Relaxed structures: CaH2

Films of CaH2 with (010) faces were cut to different thicknesses. Each has the bulk's composition, and bare surfaces. The in-plane lattice was held at the bulk's, and all atoms relaxed.

The (010) surface of CaH2 (Pnma), 3.5 Å film, relaxed in PBEsol (GPAW):
12
Lattice="6.6826 0 0 0 5.8069 0 0 0 14.766" pbc="T T F"
H 4.048 2.13 6.19
H 5.976 5.034 6.19
H 1.265 2.676 6.715
H 2.076 5.579 6.715
Ca 6.098 1.405 6.777
Ca 3.925 4.308 6.777
Ca 2.757 1.499 7.989
Ca 0.584 4.402 7.989
H 4.606 0.228 8.051
H 5.418 3.131 8.051
H 0.707 0.773 8.576
H 2.635 3.676 8.576

The (010) surface of CaH2 (Pnma), 5.3 Å film, relaxed in PBEsol (GPAW):
18
Lattice="6.6826 0 0 0 5.8069 0 0 0 16.532" pbc="T T F"
H 4.096 2.111 6.128
H 5.928 5.014 6.128
Ca 6.163 1.422 6.542
Ca 3.861 4.325 6.542
H 1.281 2.731 6.774
H 2.06 5.634 6.774
H 4.592 0.125 8.266
H 0.465 0.767 8.266
Ca 2.638 1.492 8.266
H 5.432 3.029 8.266
H 2.877 3.67 8.266
Ca 0.703 4.396 8.266
H 1.281 2.731 9.758
H 2.06 5.634 9.758
Ca 6.163 1.422 9.99
Ca 3.861 4.325 9.99
H 4.096 2.111 10.404
H 5.928 5.014 10.404

The (010) surface of CaH2 (Pnma), 7.1 Å film, relaxed in PBEsol (GPAW):
24
Lattice="6.6826 0 0 0 5.8069 0 0 0 18.2979" pbc="T T F"
H 4.061 2.128 6.168
H 5.963 5.032 6.168
Ca 6.126 1.437 6.609
Ca 3.898 4.341 6.609
H 1.265 2.736 6.73
H 2.076 5.639 6.73
H 4.579 0.154 8.224
Ca 2.646 1.524 8.154
H 5.445 3.058 8.224
Ca 0.695 4.427 8.154
H 0.496 0.84 8.352
H 2.845 3.744 8.352
H 3.837 2.063 9.946
H 6.186 4.966 9.946
Ca 5.987 1.38 10.144
H 1.238 2.749 10.074
Ca 4.037 4.283 10.144
H 2.104 5.653 10.074
H 4.606 0.167 11.568
H 5.417 3.071 11.568
Ca 2.785 1.466 11.689
Ca 0.557 4.37 11.689
H 0.72 0.775 12.13
H 2.621 3.678 12.13
